Relaxed structures: MgLaTl

A uniaxial stress strained MgLaTl along [11-20]. Positive strain is tensile. The atoms and the rest of the lattice relaxed, so that the only stress is the imposed one.

MgLaTl (P-62m), relaxed in PBEsol (VASP):
{"group": "P-62m", "cell": {"a": 7.748, "c": 4.785}, "sites": [["La", "3f", 0, 0.426, 0], ["Mg", "3g", 0, 0.7576, 0.5], ["Tl", "1a", 0, 0, 0], ["Tl", "2d", "1/3", "2/3", 0.5]]}

MgLaTl (P-62m), -1.6% uniaxial strain along [11-20], relaxed in PBEsol (VASP):
{"group": "Amm2", "cell": {"a": 4.81, "b": 13.467, "c": 7.624}, "sites": [["La", "2a", 0, 0, 0.4276], ["La", "4d", 0, 0.2136, 0.7874], ["Mg", "2b", 0.5, 0, 0.7576], ["Mg", "4e", 0.5, 0.1212, 0.1205], ["Tl", "2a", 0, 0, 0.9972], ["Tl", "4e", 0.5, 0.1662, 0.5009]]}

MgLaTl (P-62m), -0.8% uniaxial strain along [11-20], relaxed in PBEsol (VASP):
{"group": "Amm2", "cell": {"a": 4.798, "b": 13.442, "c": 7.686}, "sites": [["La", "2a", 0, 0, 0.4268], ["La", "4d", 0, 0.2133, 0.7872], ["Mg", "2b", 0.5, 0, 0.7576], ["Mg", "4e", 0.5, 0.1212, 0.1209], ["Tl", "2a", 0, 0, 0.9986], ["Tl", "4e", 0.5, 0.1664, 0.5004]]}

MgLaTl (P-62m), +0.8% uniaxial strain along [11-20], relaxed in PBEsol (VASP):
{"group": "Amm2", "cell": {"a": 4.773, "b": 13.398, "c": 7.81}, "sites": [["La", "2a", 0, 0, 0.5749], ["La", "4d", 0, 0.2127, 0.2131], ["Mg", "2b", 0.5, 0, 0.2425], ["Mg", "4e", 0.5, 0.1212, 0.8785], ["Tl", "2a", 0, 0, 0.9988], ["Tl", "4e", 0.5, 0.1669, 0.5003]]}

MgLaTl (P-62m), +1.6% uniaxial strain along [11-20], relaxed in PBEsol (VASP):
{"group": "Amm2", "cell": {"a": 4.761, "b": 13.379, "c": 7.872}, "sites": [["La", "2a", 0, 0, 0.5759], ["La", "4d", 0, 0.2124, 0.2132], ["Mg", "2b", 0.5, 0, 0.2425], ["Mg", "4e", 0.5, 0.1212, 0.8782], ["Tl", "2a", 0, 0, 0.9976], ["Tl", "4e", 0.5, 0.1671, 0.5006]]}

MgLaTl (P-62m), +1.6% uniaxial strain along [11-20], other dimensions held, relaxed in PBEsol (VASP):
{"group": "Amm2", "cell": {"a": 4.785, "b": 13.42, "c": 7.872}, "sites": [["La", "2a", 0, 0, 0.5755], ["La", "4d", 0, 0.2125, 0.2132], ["Mg", "2b", 0.5, 0, 0.2426], ["Mg", "4e", 0.5, 0.1213, 0.8783], ["Tl", "2a", 0, 0, 0.998], ["Tl", "4e", 0.5, 0.1671, 0.5005]]}
